Computed properties of TiW2Ta2 (Cm)

TiW2Ta2 was modelled from TiW2Mo2 (Cm; itself made from Mo by substitution) by replacing Mo by Ta.

How was it computed?
The geometry is from PBE (VASP, 450 eV cutoff) under symmetry constraints. Values from the machine-learned potential MACE-MPA-0 follow a separate relaxation.

Computing times, on virtual CPUs of a shared server
Method | k-points | One run
PBE (VASP) | 8×8×13 | 4.9 min on 2 CPUs
SCAN (VASP) | 8×8×13 | 7.7 min on 4 CPUs
MACE-MPA-0 | n/a | under 1 s on 1 CPU
One run is the wall time to compute the 5-atom cell from scratch, at fixed geometry with those k-points, plus any analysis of its bands, orbitals and charges, which differs between methods.

The density of states is a broadened average over interpolated bands, and can be 20% or more from the value at the Fermi level itself.

What does the calculation predict?
Formation energy (eV/atom): PBE gives −0.019, MACE-MPA-0 gives −0.028
Volume per atom (Å³): PBE gives 17.00, MACE-MPA-0 gives 17.01
Bulk modulus (GPa): MACE-MPA-0 gives 226
Density of states at E_F (states/eV per atom): PBE gives 1.11

It has no band gap in PBE, and the states at the Fermi level are mainly Ti d, Ta d and W d.

What is known of its stability?
At 0 K, MACE-MPA-0 finds no imaginary vibration in a supercell of 80 atoms.

Where are the atoms?
The crystal is monoclinic (Cm). Its primitive cell in POSCAR format:
TiW2Ta2
1.0
6.6745 -2.2836 0.0231
6.6745 2.2836 0.0231
-0.3827 0 2.787
Ti Ta W
1 2 2
Direct
0.5969 0.5969 0.3837
0.1982 0.1982 0.8041
0.8025 0.8025 0.2107
0.9992 0.9992 0.9851
0.4032 0.4032 0.6164